Relaxed structures: Mg5ZnO6

One point defect at a time was put into Mg5ZnO6: O vacancy (next to 4 Mg and 2 Zn); Mg vacancy (site 1 of 3); Mg vacancy (site 3 of 3). The perfect cell has 24 atoms. Its lattice was held, and the atoms relaxed.

Mg5ZnO6 (C2/m), relaxed in r2SCAN (VASP):
{"group": "C2/m", "cell": {"a": 15.462, "b": 2.977, "c": 5.154, "beta": 109.47}, "sites": [["Mg", "2b", 0, 0.5, 0], ["Mg", "4i", 0.1663, 0.5, 0.4997], ["Mg", "4i", 0.1677, 0, 0.0011], ["O", "4i", 0.0843, 0, 0.2468], ["O", "4i", 0.0856, 0.5, 0.7565], ["O", "4i", 0.2496, 0, 0.749], ["Zn", "2c", 0, 0, 0.5]]}

A neutral O vacancy (next to 4 Mg and 2 Zn) in Mg5ZnO6 (C2/m), 24-atom cell, relaxed in r2SCAN (VASP):
23
Lattice="-1.7181 2.9774 4.8589 1.7181 2.9774 -4.8589 -7.7312 1.4887 0.0001" pbc="T T T"
O -2.571 2.968 -3.631
Mg -3.967 4.417 -3.222
O -5.412 2.969 -2.829
Zn -6.656 4.757 -2.516
O -0.675 4.452 -2.001
Mg -1.999 2.955 -1.629
O -3.482 4.465 -1.208
Mg -4.905 2.979 -0.798
Mg -4.876 5.948 -0.734
O -6.311 1.494 -0.324
O -6.318 4.453 -0.321
Mg -0.03 1.492 -0.144
Mg -0.029 4.465 0.007
O -1.465 2.964 0.357
O -1.455 5.958 0.368
Mg -2.856 1.484 0.826
Mg -2.827 4.46 0.843
O -4.342 2.967 1.227
Mg -5.691 4.497 1.633
Zn -8.496 4.357 2.394
O -2.342 4.425 2.812
Mg -3.744 2.967 3.231
O -5.201 4.449 3.644

A neutral O vacancy (next to 4 Mg and 2 Zn) in Mg5ZnO6 (C2/m), 24-atom cell, relaxed in PBEsol (VASP):
23
Lattice="-1.7222 2.9865 4.8723 1.7222 2.9865 -4.8723 -7.7504 1.4933 -0.0001" pbc="T T T"
O -2.577 2.985 -3.642
Mg -3.982 4.441 -3.229
O -5.432 2.985 -2.835
Zn -6.734 4.688 -2.502
O -0.677 4.479 -2.005
Mg -2.008 2.976 -1.632
O -3.492 4.487 -1.213
Mg -4.919 2.989 -0.802
Mg -4.892 5.97 -0.743
O -6.327 1.502 -0.323
O -6.333 4.47 -0.323
Mg -0.027 1.491 -0.139
Mg -0.027 4.481 0.007
O -1.466 2.977 0.362
O -1.458 5.981 0.365
Mg -2.862 1.495 0.829
Mg -2.832 4.478 0.845
O -4.349 2.985 1.231
Mg -5.705 4.517 1.638
Zn -8.474 4.3 2.381
O -2.333 4.47 2.817
Mg -3.747 2.991 3.236
O -5.21 4.471 3.654

A neutral Mg vacancy (site 1 of 3) in Mg5ZnO6 (C2/m), 24-atom cell, spin-polarized, relaxed in r2SCAN (VASP):
23
Lattice="-1.7181 2.9774 4.8589 1.7181 2.9774 -4.8589 -7.7312 1.4887 0.0001" pbc="T T T"
O 0.372 3.059 -4.482
O -2.646 3.054 -3.623
Mg -4.073 4.461 -3.259
Zn 0.789 2.94 -2.468
O -0.607 4.46 -2.016
O -0.559 1.485 -1.882
Mg -2.037 2.986 -1.619
O -3.47 4.464 -1.324
O -3.427 1.493 -1.215
Mg -4.823 2.999 -0.79
Mg -4.841 5.938 -0.794
O -6.267 4.475 -0.394
Mg -7.654 2.988 0.037
Mg -0.054 4.46 -0.002
O -1.346 2.897 0.386
Mg -2.861 1.489 0.807
O -4.365 2.901 1.234
Mg -5.643 4.47 1.617
O -7.137 2.994 2.037
O -7.162 5.948 2.005
Zn -0.9 3 2.396
Mg -3.753 2.967 3.241
O -8.006 4.46 4.436

A neutral Mg vacancy (site 1 of 3) in Mg5ZnO6 (C2/m), 24-atom cell, spin-polarized, relaxed in PBEsol (VASP):
23
Lattice="-1.7222 2.9865 4.8723 1.7222 2.9865 -4.8723 -7.7504 1.4933 -0.0001" pbc="T T T"
O 0.373 3.067 -4.487
O -2.655 3.061 -3.636
Mg -4.073 4.474 -3.266
Zn 0.794 2.949 -2.477
O -0.607 4.473 -2.02
O -0.552 1.489 -1.898
Mg -2.04 2.993 -1.626
O -3.48 4.479 -1.325
O -3.433 1.497 -1.218
Mg -4.833 3.01 -0.79
Mg -4.851 5.954 -0.793
O -6.287 4.49 -0.399
Mg -7.679 2.997 0.031
Mg -0.059 4.473 0.004
O -1.354 2.907 0.392
Mg -2.869 1.492 0.812
O -4.381 2.91 1.236
Mg -5.65 4.485 1.619
O -7.16 3.007 2.045
O -7.177 5.964 2.014
Zn -0.907 3.014 2.401
Mg -3.762 2.977 3.248
O -8.026 4.473 4.445

A neutral Mg vacancy (site 3 of 3) in Mg5ZnO6 (C2/m), 24-atom cell, spin-polarized, relaxed in r2SCAN (VASP):
23
Lattice="-1.7181 2.9774 4.8589 1.7181 2.9774 -4.8589 -7.7312 1.4887 0.0001" pbc="T T T"
O -2.589 2.98 -3.636
Mg -4.015 4.485 -3.269
Zn 0.859 2.977 -2.429
O -0.628 4.467 -1.986
Mg -1.998 2.959 -1.59
O -3.388 1.49 -1.205
O -3.424 4.463 -1.223
Mg -4.928 2.977 -0.822
Mg -4.81 5.959 -0.798
O -6.231 4.54 -0.483
Mg 0 4.466 0
O -1.507 3.048 0.482
O -1.5 5.88 0.483
Mg -2.803 1.489 0.822
Mg -2.921 4.462 0.798
O -4.343 2.976 1.205
Mg -5.752 4.444 1.582
O -7.104 5.953 1.986
O -7.154 2.984 2.125
Zn -0.859 2.977 2.429
O -2.295 4.459 2.734
Mg -3.697 2.999 3.277
O -7.942 4.395 4.377

A neutral Mg vacancy (site 3 of 3) in Mg5ZnO6 (C2/m), 24-atom cell, spin-polarized, relaxed in PBEsol (VASP):
23
Lattice="-1.7222 2.9865 4.8723 1.7222 2.9865 -4.8723 -7.7504 1.4933 -0.0001" pbc="T T T"
O -2.595 2.992 -3.645
Mg -4.031 4.501 -3.276
Zn 0.861 2.987 -2.436
O -0.619 4.482 -2.001
Mg -1.997 2.965 -1.596
O -3.403 1.497 -1.21
O -3.433 4.474 -1.227
Mg -4.945 2.985 -0.821
Mg -4.821 5.978 -0.802
O -6.248 4.554 -0.464
Mg 0 4.48 0
O -1.506 3.059 0.466
O -1.503 5.898 0.464
Mg -2.805 1.495 0.821
Mg -2.929 4.475 0.802
O -4.348 2.983 1.21
Mg -5.773 4.455 1.589
O -7.131 5.971 2.001
O -7.159 2.991 2.127
Zn -0.861 2.987 2.436
O -2.314 4.475 2.745
Mg -3.7 3.012 3.283
O -7.967 4.407 4.406
